Relaxed structures: SnGe7

In SnGe7, every Ge atom was replaced by C or Si. Each began in the structure of SnGe7, and the atoms and the lattice relaxed within its symmetry.

SnC7 (Cm), unstable to distortion according to a learned potential, relaxed in LDA (CP2K):
{"group": "Cm", "cell": {"a": 9.192, "b": 2.507, "c": 7.44, "beta": 111.24}, "sites": [["C", "2a", 0.042, 0.5, 0.7376], ["C", "2a", 0.0542, 0, 0.4799], ["C", "2a", 0.1777, 0.5, 0.9017], ["C", "2a", 0.223, 0, 0.5368], ["C", "2a", 0.2438, 0, 0.9842], ["C", "2a", 0.301, 0.5, 0.5571], ["C", "2a", 0.4763, 0.5, 0.6299], ["Sn", "2a", 0.482, 0, 0.1727]]}

SnSi7 (Cm), relaxed in PBEsol (Quantum ESPRESSO):
{"group": "Cm", "cell": {"a": 14.612, "b": 3.917, "c": 6.787, "beta": 117.49}, "sites": [["Si", "2a", 0.031, 0, 0.3669], ["Si", "2a", 0.2172, 0, 0.554], ["Si", "2a", 0.2295, 0.5, 0.0606], ["Si", "2a", 0.2766, 0.5, 0.4441], ["Si", "2a", 0.2861, 0, 0.9524], ["Si", "2a", 0.458, 0.5, 0.6076], ["Si", "2a", 0.4687, 0, 0.1513], ["Sn", "2a", 0.033, 0.5, 0.8631]]}

SnSi7 (Cm), relaxed in LDA (CP2K):
{"group": "Cm", "cell": {"a": 14.493, "b": 3.884, "c": 6.726, "beta": 117.5}, "sites": [["Si", "2a", 0.0315, 0.5, 0.8499], ["Si", "2a", 0.041, 0, 0.3902], ["Si", "2a", 0.2143, 0.5, 0.0478], ["Si", "2a", 0.2228, 0, 0.5554], ["Si", "2a", 0.2714, 0, 0.9401], ["Si", "2a", 0.2827, 0.5, 0.4463], ["Si", "2a", 0.469, 0.5, 0.6333], ["Sn", "2a", 0.4673, 0, 0.1371]]}

SnSi7 (Cm), held on the lattice of SnGe7, relaxed in PBEsol (Quantum ESPRESSO):
{"group": "Cm", "cell": {"a": 15.161, "b": 4.08, "c": 7.064, "beta": 117.65}, "sites": [["Si", "2a", 0.0301, 0, 0.3664], ["Si", "2a", 0.2179, 0, 0.5533], ["Si", "2a", 0.2285, 0.5, 0.0602], ["Si", "2a", 0.2782, 0.5, 0.4439], ["Si", "2a", 0.2854, 0, 0.9532], ["Si", "2a", 0.46, 0.5, 0.6101], ["Si", "2a", 0.4681, 0, 0.1506], ["Sn", "2a", 0.0317, 0.5, 0.8623]]}

SnSi7 (Cm), held on the lattice of SnGe7, relaxed in LDA (CP2K):
{"group": "Cm", "cell": {"a": 14.963, "b": 4.02, "c": 6.962, "beta": 117.69}, "sites": [["Si", "2a", 0.0319, 0.5, 0.8505], ["Si", "2a", 0.0395, 0, 0.3884], ["Si", "2a", 0.2148, 0.5, 0.0471], ["Si", "2a", 0.2216, 0, 0.5555], ["Si", "2a", 0.2721, 0, 0.9404], ["Si", "2a", 0.2821, 0.5, 0.4468], ["Si", "2a", 0.4697, 0.5, 0.6337], ["Sn", "2a", 0.4683, 0, 0.1377]]}
